MnFe3N (P4/mmm)

The starting structure is that of Fe4N (Pm-3m), with 1/4 of the Fe replaced by Mn in one ordered arrangement.

We optimised the atoms and lattice with plane-wave PBEsol in GPAW, keeping the symmetry. For comparison we relaxed it with the machine-learned potential MACE-MPA-0.

Computing times, on virtual CPUs of a shared server
Method | k-points | One run
PBEsol (GPAW) | 9×9×10 | 2.5 min on 8 CPUs
MACE-MPA-0 | n/a | under 1 s on 1 CPU
One run is the wall time to compute the 5-atom cell from scratch, at fixed geometry with those k-points, plus any analysis of its bands, orbitals and charges, which differs between methods.

The density of states is a broadened average over interpolated bands, and can be 20% or more from the value at the Fermi level itself. The formation energy's elemental references include antiferromagnetic fcc Mn. The spins were started parallel, and another order may lie lower. The k-mesh alone can make changes of about 3% in the density of states, so its trend here is hardly resolved.

The crystal is tetragonal, P4/mmm (No. 123), with a = 3.773 Å, c = 3.661 Å. Its sites are N 1d (1/2, 1/2, 1/2); Mn 1c (1/2, 1/2, 0); Fe 2e (0, 1/2, 1/2), 1a (0, 0, 0).

Property | Method and value
Formation energy (eV/atom) | PBEsol gives −0.068, MACE-MPA-0 gives −0.101
Spin moment per atom (μB) | PBEsol gives 1.67
Volume per atom (Å³) | PBEsol gives 10.43, MACE-MPA-0 gives 10.56
Bulk modulus (GPa) | MACE-MPA-0 gives 194
Density of states at E_F (states/eV per atom) | PBEsol gives 1.12

It has no band gap in PBEsol, and the states at the Fermi level are mainly Fe d and Mn d. In VASP, PBEsol gives a formation energy of −0.112 eV/atom.

At 0 K, MACE-MPA-0 finds no imaginary vibration in a supercell of 40 atoms.